Relaxed structures: MnGa

Films of MnGa with (001) faces were cut to different thicknesses. Each has the bulk's composition, and bare surfaces. The in-plane lattice was held at the bulk's, and all atoms relaxed.

MnGa (P213), spin-polarized, relaxed in PBEsol (GPAW):
{"group": "P2_13", "cell": {"a": 4.717}, "sites": [["Ga", "4a", 0.1558, 0.1558, 0.1558], ["Mn", "4a", 0.1443, 0.3557, 0.6443]]}

The (001) surface of MnGa (P213), 4.7 Å film, spin-polarized, relaxed in PBEsol (GPAW):
8
Lattice="4.7165 0 0 0 4.7165 0 0 0 16.343" pbc="T T F"
Ga 3.074 0.673 6.584
Ga 1.643 3.031 6.584
Mn 0.664 0.845 7.401
Mn 4.052 3.203 7.401
Mn 3.023 1.514 8.942
Mn 1.694 3.872 8.942
Ga 0.715 1.685 9.759
Ga 4.001 4.043 9.76

The (001) surface of MnGa (P213), 7.1 Å film, spin-polarized, relaxed in PBEsol (GPAW):
12
Lattice="4.7165 0 0 0 4.7165 0 0 0 18.6951" pbc="T T F"
Ga 3.203 0.558 6.649
Mn 4.152 2.888 6.731
Ga 1.747 3.118 7.28
Mn 0.818 0.724 7.491
Mn 3.039 1.776 8.967
Ga 4.005 4.144 8.983
Ga 0.712 1.785 9.712
Mn 1.678 4.135 9.728
Mn 3.898 3.083 11.204
Ga 2.969 0.76 11.415
Mn 0.564 0.529 11.964
Ga 1.514 2.917 12.046

The (001) surface of MnGa (P213), 9.4 Å film, spin-polarized, relaxed in PBEsol (GPAW):
16
Lattice="4.7165 0 0 0 4.7165 0 0 0 21.0471" pbc="T T F"
Ga 3.108 0.397 6.645
Mn 4.014 2.742 6.661
Ga 1.605 3.031 7.325
Mn 0.723 0.656 7.507
Mn 3.023 1.649 8.878
Ga 4.004 3.967 8.973
Ga 0.714 1.657 9.777
Mn 1.675 4.059 9.775
Ga 3.072 0.701 11.27
Mn 4.033 3.016 11.272
Ga 1.645 3.108 12.074
Mn 0.665 0.71 12.169
Mn 3.082 1.702 13.54
Ga 3.964 4.044 13.722
Ga 0.75 1.961 14.402
Mn 1.655 4.333 14.386
